Ni4AgCuSnSb (I-4m2)

This crystal was modelled from Ni4AgCuSn2 (P4/mmm; itself made from Ni2CuSn by substitution) by replacing 50% of the Sn by Sb in an ordered pattern.

How was it computed?
Structure relaxed by PBEsol in the program VASP. Relaxed separately: the machine-learned potential PET-OMat-S.

Computing times, on virtual CPUs of a shared server
Method | k-points | One run
PBEsol (VASP) | 6×6×6 | 2.9 min on 4 CPUs
r2SCAN (VASP) | 6×6×6 | 4.1 min on 12 CPUs
PET-OMat-S | n/a | under 1 s on 1 CPU
One run is the wall time to compute the 16-atom cell from scratch, at fixed geometry with those k-points, plus any analysis of its bands, orbitals and charges, which differs between methods.

The density of states is a broadened average over interpolated bands, and can be 20% or more from the value at the Fermi level itself. The properties listed below are for a state with no moment on Ni. The k-mesh alone can make changes of about 3% in the density of states, so its trend here is hardly resolved.

Where are the atoms?
{"space_group": "I-4m2 (No. 119)", "abc_angstrom": [5.963, 5.963, 12.17], "angles": [90, 90, 90], "sites": [["Ni", "16j", 0.2368, 0.2549, 0.1172], ["Cu", "4f", 0.5, 0, 0.0107], ["Ag", "4e", 0, 0, 0.2548], ["Sb", "2a", 0, 0, 0], ["Sn", "2b", 0, 0, 0.5], ["Sb", "2c", 0, 0.5, 0.25], ["Sn", "2d", 0.5, 0, 0.25]]}

What is known of its stability?
At 0 K, PET-OMat-S finds a vibration that is very soft or unstable.

What does the calculation predict?
Property | Method and value
Formation energy (eV/atom) | PBEsol gives −0.118, PET-OMat-S gives −0.071
Volume per atom (Å³) | PBEsol gives 13.52, PET-OMat-S gives 14.07
Bulk modulus (GPa) | PET-OMat-S gives 136
Density of states within 0.4 eV of E_F (states/eV per atom) | PBEsol gives 0.54

It has no band gap in PBEsol, and the states at the Fermi level are mainly Ni d.